Relaxed structures: Li2SrNb2O7

Biaxial strain was applied to Li2SrNb2O7 in the (001) plane. Positive strain is tensile. The atoms and the rest of the lattice relaxed, so that the only stress is the imposed one.

Li2SrNb2O7 (I4/mmm), -2% biaxial strain in the (001) plane, relaxed in PBE:
{"group": "I4/mmm", "cell": {"a": 3.9, "c": 18.847}, "sites": [["Li", "4d", 0, 0.5, 0.25], ["Nb", "4e", 0, 0, 0.3855], ["O", "2b", 0, 0, 0.5], ["O", "4e", 0, 0, 0.2851], ["O", "8g", 0, 0.5, 0.1028], ["Sr", "2a", 0, 0, 0]]}

Li2SrNb2O7 (I4/mmm), -1% biaxial strain in the (001) plane, relaxed in PBE:
{"group": "I4/mmm", "cell": {"a": 3.94, "c": 18.592}, "sites": [["Li", "4d", 0, 0.5, 0.25], ["Nb", "4e", 0, 0, 0.3853], ["O", "2b", 0, 0, 0.5], ["O", "4e", 0, 0, 0.2838], ["O", "8g", 0, 0.5, 0.1038], ["Sr", "2a", 0, 0, 0]]}

Li2SrNb2O7 (I4/mmm), +1% biaxial strain in the (001) plane, relaxed in PBE:
{"group": "I4/mmm", "cell": {"a": 4.019, "c": 18.112}, "sites": [["Li", "4d", 0, 0.5, 0.25], ["Nb", "4e", 0, 0, 0.3845], ["O", "2b", 0, 0, 0.5], ["O", "4e", 0, 0, 0.2809], ["O", "8g", 0, 0.5, 0.1057], ["Sr", "2a", 0, 0, 0]]}

Li2SrNb2O7 (I4/mmm), +2% biaxial strain in the (001) plane, relaxed in PBE:
{"group": "I4/mmm", "cell": {"a": 4.059, "c": 17.886}, "sites": [["Li", "4d", 0, 0.5, 0.25], ["Nb", "4e", 0, 0, 0.3839], ["O", "2b", 0, 0, 0.5], ["O", "4e", 0, 0, 0.2794], ["O", "8g", 0, 0.5, 0.1067], ["Sr", "2a", 0, 0, 0]]}

Li2SrNb2O7 (I4/mmm), +2% biaxial strain in the (001) plane, other dimensions held, relaxed in PBE:
{"group": "I4/mmm", "cell": {"a": 4.059, "c": 18.347}, "sites": [["Li", "4d", 0, 0.5, 0.25], ["Nb", "4e", 0, 0, 0.386], ["O", "2b", 0, 0, 0.5], ["O", "4e", 0, 0, 0.2836], ["O", "8g", 0, 0.5, 0.1045], ["Sr", "2a", 0, 0, 0]]}
